Relaxed structures: CaZn2Sb2

In CaZn2Sb2, one Sb atom in 12 was replaced by Si, As or Sn. All runs used one cell of 30 atoms, in which the atoms and the lattice relaxed.

CaZn2Sb2 (P-3m1), relaxed in r2SCAN (VASP):
{"group": "P-3m1", "cell": {"a": 4.443, "c": 7.476}, "sites": [["Ca", "1a", 0, 0, 0], ["Sb", "2d", "1/3", "2/3", 0.7412], ["Zn", "2d", "1/3", "2/3", 0.3688]]}

Si substituting for Sb in CaZn2Sb2 (P-3m1), 1 in 12, relaxed in PBEsol (VASP):
{"group": "P31m", "cell": {"a": 7.577, "c": 14.674}, "sites": [["Ca", "3c", 0, 0.3244, 0.0071], ["Ca", "3c", 0, 0.3345, 0.4981], ["Sb", "1a", 0, 0, 0.6295], ["Sb", "2b", "1/3", "2/3", 0.1337], ["Sb", "2b", "1/3", "2/3", 0.6286], ["Sb", "3c", 0, 0.6643, 0.8752], ["Sb", "3c", 0, 0.6734, 0.3696], ["Si", "1a", 0, 0, 0.1236], ["Zn", "1a", 0, 0, 0.2938], ["Zn", "1a", 0, 0, 0.8183], ["Zn", "2b", "1/3", "2/3", 0.3185], ["Zn", "2b", "1/3", "2/3", 0.8171], ["Zn", "3c", 0, 0.6667, 0.6873], ["Zn", "3c", 0, 0.6953, 0.1758]]}

As substituting for Sb in CaZn2Sb2 (P-3m1), 1 in 12, relaxed in PBEsol (VASP):
{"group": "P31m", "cell": {"a": 7.611, "c": 14.613}, "sites": [["As", "1a", 0, 0, 0.1247], ["Ca", "3c", 0, 0.3253, 0.0041], ["Ca", "3c", 0, 0.3347, 0.499], ["Sb", "1a", 0, 0, 0.6284], ["Sb", "2b", "1/3", "2/3", 0.1309], ["Sb", "2b", "1/3", "2/3", 0.6282], ["Sb", "3c", 0, 0.6649, 0.8741], ["Sb", "3c", 0, 0.672, 0.3694], ["Zn", "1a", 0, 0, 0.3029], ["Zn", "1a", 0, 0, 0.8174], ["Zn", "2b", "1/3", "2/3", 0.3185], ["Zn", "2b", "1/3", "2/3", 0.8176], ["Zn", "3c", 0, 0.6671, 0.6851], ["Zn", "3c", 0, 0.6843, 0.1803]]}

Sn substituting for Sb in CaZn2Sb2 (P-3m1), 1 in 12, relaxed in PBEsol (VASP):
{"group": "P31m", "cell": {"a": 7.627, "c": 14.737}, "sites": [["Ca", "3c", 0, 0.3323, 0.4994], ["Ca", "3c", 0, 0.3345, 0.002], ["Sb", "1a", 0, 0, 0.6296], ["Sb", "2b", "1/3", "2/3", 0.1313], ["Sb", "2b", "1/3", "2/3", 0.628], ["Sb", "3c", 0, 0.6663, 0.8725], ["Sb", "3c", 0, 0.6683, 0.3722], ["Sn", "1a", 0, 0, 0.1231], ["Zn", "1a", 0, 0, 0.3067], ["Zn", "1a", 0, 0, 0.8174], ["Zn", "2b", "1/3", "2/3", 0.3169], ["Zn", "2b", "1/3", "2/3", 0.8158], ["Zn", "3c", 0, 0.666, 0.685], ["Zn", "3c", 0, 0.6753, 0.1821]]}

Sn substituting for Sb in CaZn2Sb2 (P-3m1), 1 in 12, relaxed in r2SCAN (VASP):
{"group": "P31m", "cell": {"a": 7.684, "c": 14.96}, "sites": [["Ca", "3c", 0, 0.3311, 0.4995], ["Ca", "3c", 0, 0.3322, 0.0018], ["Sb", "1a", 0, 0, 0.6319], ["Sb", "2b", "1/3", "2/3", 0.1316], ["Sb", "2b", "1/3", "2/3", 0.6291], ["Sb", "3c", 0, 0.6653, 0.8712], ["Sb", "3c", 0, 0.6669, 0.371], ["Sn", "1a", 0, 0, 0.1269], ["Zn", "1a", 0, 0, 0.3086], ["Zn", "1a", 0, 0, 0.8187], ["Zn", "2b", "1/3", "2/3", 0.3155], ["Zn", "2b", "1/3", "2/3", 0.815], ["Zn", "3c", 0, 0.6648, 0.6852], ["Zn", "3c", 0, 0.6736, 0.182]]}
